Relaxed structures: CsPt2Se3

In CsPt2Se3, a fraction x of the Cs atoms was replaced by K. Every composition used one cell of 12 atoms with 2 of these sites, and the atoms and the lattice relaxed.

CsPt2Se3 (R-3m), relaxed in PBEsol (Quantum ESPRESSO):
{"group": "R-3m", "cell": {"a": 7.431, "c": 20.957}, "sites": [["Cs", "6c", 0, 0, 0.1996], ["Pt", "3a", 0, 0, 0], ["Pt", "9e", 0, 0.5, 0], ["Se", "18h", 0.0085, 0.5043, 0.2752]]}

KPt2Se3 (R-3m), relaxed in PBEsol (Quantum ESPRESSO) (doubtful):
{"group": "R-3m", "cell": {"a": 7.41, "c": 18.974}, "sites": [["K", "6c", 0, 0, 0.2], ["Pt", "3a", 0, 0, 0], ["Pt", "9e", 0, 0.5, 0], ["Se", "18h", 0.0085, 0.5043, 0.2688]]}

KPt2Se3 (R-3m), relaxed in LAK (VASP):
{"group": "R-3m", "cell": {"a": 7.535, "c": 19.326}, "sites": [["K", "6c", 0, 0, 0.199], ["Pt", "3a", 0, 0, 0], ["Pt", "9e", 0, 0.5, 0], ["Se", "18h", 0.0083, 0.5042, 0.2691]]}
